Computed properties of Pt4S5Se3 (Cm)

This crystal was built from Sn4S5Se3 (Cm; itself made from SnS2 by substitution) by replacing Sn by Pt.

VASP relaxed the cell in PBEsol, with PBE PAW potentials (S, Se, Pt), a 450 eV cutoff, Gaussian smearing of 0.02 eV. That geometry also served for the hybrid HSE06@PBE (GPAW). A copy was also relaxed with the machine-learned potential MACE-MPA-0.

Computing times, on virtual CPUs of a shared server
Method | k-points | One run
PBEsol (VASP) | 4×4×4 | not given
mBJ (VASP) | 4×4×4 | not given
HSE06@PBE (GPAW) | 3×3×3 | 5.5 min on 4 CPUs
MACE-MPA-0 | n/a | under 1 s on 1 CPU
One run is the wall time to compute the 12-atom cell from scratch, at fixed geometry with those k-points, plus any analysis of its bands, orbitals and charges, which differs between methods.

The HSE06@PBE k-mesh misses a band edge, which was reached by a step of 0.52 eV along the PBEsol bands. Spin-orbit coupling is left out of the properties listed below, though the crystal holds Pt. The formation energy's elemental references include the S8 molecule.

data_Pt4S5Se3
_symmetry_space_group_name_H-M 'Cm'
_symmetry_Int_Tables_number 8
_cell_length_a 12.197
_cell_length_b 7.308
_cell_length_c 7.037
_cell_angle_alpha 90
_cell_angle_beta 124.24
_cell_angle_gamma 90
loop_
_atom_site_label
_atom_site_fract_x
_atom_site_fract_y
_atom_site_fract_z
S1 0.1092 0.2826 0.6104
S2 0.8644 0 0.5896
S3 0.1418 0.2836 0.1417
Se1 0.3805 0 0.1468
Se2 0.3766 0 0.6212
Se3 0.8739 0 0.1304
Pt1 0.6252 0 0.8754
Pt2 0.6273 0 0.3773
Pt3 0.375 0.253 0.3776

Property | Method and value
Band gap (eV) | PBEsol gives 0.82, HSE06@PBE gives 1.43
Formation energy (eV/atom) | PBEsol gives −0.407, MACE-MPA-0 gives −0.356
Volume per atom (Å³) | PBEsol gives 21.61, MACE-MPA-0 gives 22.01
Bulk modulus (GPa) | MACE-MPA-0 gives 56

In PBEsol the gap is indirect; the valence edge is mainly Se p and S p; the conduction edge is mainly Pt d and Se p.

At 0 K, MACE-MPA-0 finds no imaginary vibration at the zone centre.